Computed properties of Si2MoWO10 (P-1)

Si2MoWO10 was derived from SiWO5 (C2/c) by replacing 50% of the W by Mo in an ordered pattern.

Structure relaxed by HSE06 in our DFT code. Relaxed separately: r2SCAN (our DFT code) and the machine-learned potential SevenNet-0.

Computing times, on virtual CPUs of a shared AMD EPYC server
Method | k-points | One run
HSE06 (our DFT code) | 4×4×3 | 49 s on 2 CPUs
r2SCAN (our DFT code) | 6×6×4 | 88 s on 1 CPU
r2SCAN+D3(BJ) (our DFT code) | 6×6×4 | 49 s on 1 CPU
SCAN+rVV10 (VASP) | 6×6×4 | not given
B1WC (VASP) | 3×3×2 | not given
SevenNet-0 | n/a | under 1 s on 1 CPU
One run is the wall time to compute the 14-atom cell from scratch, at fixed geometry with those k-points, plus any analysis of its bands, orbitals and charges, which differs between methods. Semilocal runs correct the energies, forces and stresses of HSE06 (our DFT code) and B1WC (VASP) for a coarse k-mesh, and a single run's time leaves them out.

A machine-learned potential finds that this structure, once disturbed, distorts and gains at least 9 meV per atom. Spin-orbit coupling is left out of the properties listed below, though the crystal holds W.

Property | HSE06 | r2SCAN | SevenNet-0
Band gap (eV) | 3.39 | 2.39 | n/a
Formation energy (eV/atom) | −2.295 | −2.461 | n/a
Volume per atom (Å³) | 12.77 | 12.54 | 13.28
Bulk modulus (GPa) | n/a | n/a | 69
Shear modulus (GPa) | n/a | n/a | 42

In HSE06 the gap is direct.

At 0 K, HSE06 finds it unstable, with imaginary vibration at the zone centre (down to 321i cm⁻¹).

The crystal is triclinic (P-1). Its primitive cell in POSCAR format:
Si2MoWO10
1.0
3.6589 -3.8078 0.0131
3.6657 3.8145 0.0117
-3.5299 -0.0047 6.3929
O Si Mo W
10 2 1 1
Direct
0.0634 0.9387 0.7497
0.9366 0.0613 0.2503
0.7739 0.2468 0.5778
0.2261 0.7532 0.4222
0.7471 0.2225 0.92
0.2529 0.7775 0.08
0.7204 0.6903 0.8592
0.2796 0.3097 0.1408
0.3055 0.2823 0.6398
0.6945 0.7177 0.3602
0.6322 0.3645 0.7492
0.3678 0.6355 0.2508
0 0 0.5
0 0 0

Si has 4 O at 1.61 to 1.63 Å; Mo has 6 O at 1.88 to 1.89 Å; W has 6 O at 1.89 to 1.90 Å.